Orthorhombic Zr4W4Al3Ga from first principles

This crystal was modelled from ZrNbGa (I4/mmm) by replacing 75% of the Ga by Al in an ordered pattern, then replacing Nb by W.

PBEsol: plane-wave DFT, gave the structure
HSE06: hybrid DFT, relaxed for itself
HSE12+SOC: hybrid DFT, relaxed for itself
PET-OMAD-S: machine-learned potential, relaxed for itself

Computing times, on virtual CPUs of a shared AMD EPYC server
Method | k-points | One run
PBEsol | 6×6×6 | 76 s on 1 CPU
r2SCAN | 6×6×6 | 77 s on 1 CPU
HSE06 | 6×6×6 | 76 s on 8 CPUs
HSE12+SOC | 6×6×6 | 8 min on 16 CPUs
PET-OMAD-S | n/a | under 1 s on 1 CPU
One run is the wall time to compute the 12-atom cell from scratch, at fixed geometry with those k-points, plus any analysis of its bands, orbitals and charges, which differs between methods.

HSE06 tends to make a metal's bands too wide and its moments too large, so a GGA is often nearer to measurement. HSE12+SOC tends to make a metal's bands too wide and its moments too large, so a GGA is often nearer to measurement. HSE12 is a refit of the screened hybrid HSE06, with more exact exchange. The density of states is a broadened average over interpolated bands, and can be 20% or more from the value at the Fermi level itself.

The crystal is orthorhombic (Amm2). Its primitive cell in POSCAR format:
Zr4W4Al3Ga
1.0
-3.808 3.808 0
-3.8084 -3.8084 0
-1.9042 -1.9042 7.366
Al Ga Zr W
3 1 4 4
Direct
0 0.6321 0.7359
0.5 0.1323 0.7354
0.5 0.8678 0.2645
0 0.3671 0.2658
0 0.8259 0.3482
0.5 0.3261 0.3478
0.5 0.6743 0.6515
0 0.1749 0.6502
0.7501 0.2498 0.0002
0.2499 0.75 0.0002
0.2499 0.2498 0.0002
0.7501 0.75 0.0002

Method | Formation energy (eV/atom) | Volume per atom (Å³) | Density of states within 0.4 eV of E_F (states/eV per atom) | Highest phonon at Γ (cm⁻¹)
PBEsol | −0.255 | 17.80 | 0.49 | 368
HSE06 | −0.284 | 18.04 | 0.37 | 371
HSE12+SOC | n/a | 18.03 | 0.36 | n/a
PET-OMAD-S | −0.222 | 17.90 | n/a | 364

It has no band gap in PBEsol, and the states at the Fermi level are mainly Zr d and W d. It has none in HSE06 or HSE12+SOC either.

At 0 K, PBEsol finds it unstable, with imaginary vibration at the zone centre (down to 34i cm⁻¹).